Relaxed structures: LiAlTe2

In LiAlTe2, every Li atom was replaced by Cu, Ag or In. Each began in the structure of LiAlTe2, and the atoms and the lattice relaxed within its symmetry.

InAlTe2 (R-3m), held on the lattice of LiAlTe2, relaxed in PBE (VASP):
{"group": "R-3m", "cell": {"a": 4.04, "c": 20.969}, "sites": [["Al", "3a", 0, 0, 0], ["In", "3b", 0, 0, 0.5], ["Te", "6c", 0, 0, 0.2602]]}
